Computed properties of ErVO4 (I-4m2)

ErVO4 was built from ErNbO4 (I-4m2; itself made from TiO2 by substitution) by replacing Nb by V.

How was it computed?
Structure relaxed by PBE in the program VASP. Relaxed separately: the machine-learned potential MACE-MPA-0.

Computing times, on virtual CPUs of a shared server
Method | k-points | One run
PBE (VASP) | 9×9×9 | 8.3 min on 12 CPUs
MACE-MPA-0 | n/a | under 1 s on 1 CPU
One run is the wall time to compute the 6-atom cell from scratch, at fixed geometry with those k-points, plus any analysis of its bands, orbitals and charges, which differs between methods.

A machine-learned potential finds that this structure, once disturbed, distorts and gains at least 110 meV per atom. The density of states is a broadened average over interpolated bands, and can be 20% or more from the value at the Fermi level itself. In a related crystal, the density of states at E_F still moved on a denser k-mesh. PBE often misses the gap of magnetic compounds like this one. PBE: Without U the 4f levels lie too near the Fermi level. The spins were started parallel, and another order may lie lower.

Where are the atoms?
The crystal is tetragonal (I-4m2). Its primitive cell in JSON:
{"lattice_angstrom": [[-3.8978, 0.0, 0.0], [0.0, 3.8978, 0.0], [1.9489, -1.9489, -5.3545]], "species": ["O", "O", "O", "O", "V", "Er"], "fractional": [[0.5193, 0.0193, 0.0387], [0.8283, 0.8283, 0.6566], [0.9807, 0.4807, 0.9613], [0.1717, 0.1717, 0.3434], [0.0, 0.0, 0.0], [0.75, 0.25, 0.5]]}

What does the calculation predict?
Formation energy (eV/atom): PBE gives −2.620
Spin moment per atom (μB): PBE gives 0.50
Volume per atom (Å³): PBE gives 13.56, MACE-MPA-0 gives 13.71
Density of states at E_F (states/eV per atom): PBE gives 0.94

It has no band gap in PBE, and the states at the Fermi level are mainly Er f.

What has been measured?
A sample of this composition has been made, with a cell that fits I41/amd (quoted by Zeng et al., 2026).

What is known of its stability?
At 0 K, MACE-MPA-0 finds it unstable, with imaginary vibration at the zone centre (down to 400i cm⁻¹).